Computed properties of La2CdZnAs2O2 (P-4m2)

The starting structure is a calculated one from the Open Quantum Materials Database.

How was it computed?
Structure relaxed by PBEsol in the program VASP. Also run on that structure: the hybrid sX-LDA (VASP). Relaxed separately: the hybrid HSE06 (VASP) and the machine-learned potential MACE-MPA-0.

Computing times, on virtual CPUs of a shared Intel Xeon server
Method | k-points | One run
PBEsol (VASP) | 7×7×3 | 1.9 min on 1 CPU
sX-LDA (VASP) | 4×4×2 | 7.5 min on 8 CPUs
HSE06 (VASP) | 4×4×2 | 5.3 min on 16 CPUs
MACE-MPA-0 | n/a | under 1 s on 1 CPU
One run is the wall time to compute the 8-atom cell from scratch, at fixed geometry with those k-points, plus any analysis of its bands, orbitals and charges, which differs between methods. Semilocal runs correct the energies, forces and stresses of HSE06 (VASP) for a coarse k-mesh, and a single run's time leaves them out.

sX-LDA is the LDA with full exact exchange under Thomas-Fermi (exponential) screening. This is VASP's form of it, with one range for all crystals, so its errors needn't be those of other published forms. sX-LDA typically makes a semiconductor's gap 0.5 eV too narrow. The HSE06 k-mesh is coarse, which can put its gap about 0.05 eV off.

Where are the atoms?
The crystal is tetragonal (P-4m2). Its primitive cell in extended XYZ format, in Å:
8
Lattice="4.1263 0 0 0 4.1263 0 0 0 9.0318" pbc="T T T"
O 2.063 2.063 4.516
O 0 0 4.516
Zn 2.063 2.063 0
As 0 2.063 7.353
As 2.063 0 1.678
Cd 0 0 0
La 0 2.063 3.337
La 2.063 0 5.695

La has 4 O at 2.38 Å.

What is known of its stability?
At 0 K, PBEsol finds no imaginary vibration at the zone centre.

What does the calculation predict?
Property | PBEsol | HSE06 | MACE-MPA-0 | sX-LDA
Band gap (eV) | 0.79 | 1.71 | n/a | 1.50
Formation energy (eV/atom) | −1.871 | −1.993 | −1.899 | n/a
Volume per atom (Å³) | 19.22 | 20.00 | 19.70 | n/a
Bulk modulus (GPa) | 73 | n/a | 74 | n/a
Harmonic-mean electron mass (m_e) | 0.244 | 0.244 | n/a | n/a
Harmonic-mean hole mass (m_e) | 0.31 | 0.35 | n/a | n/a
Shear modulus (GPa) | 37 | n/a | 32 | n/a
Debye temperature from elasticity (K) | 289 | n/a | 269 | n/a
Highest TO phonon at Γ (cm⁻¹) | 404 | n/a | 399 | n/a

In PBEsol the gap is direct; the valence edge is mainly As p. PBEsol+D3(BJ) in the program GPAW has no result, as it didn't converge within the allowed steps.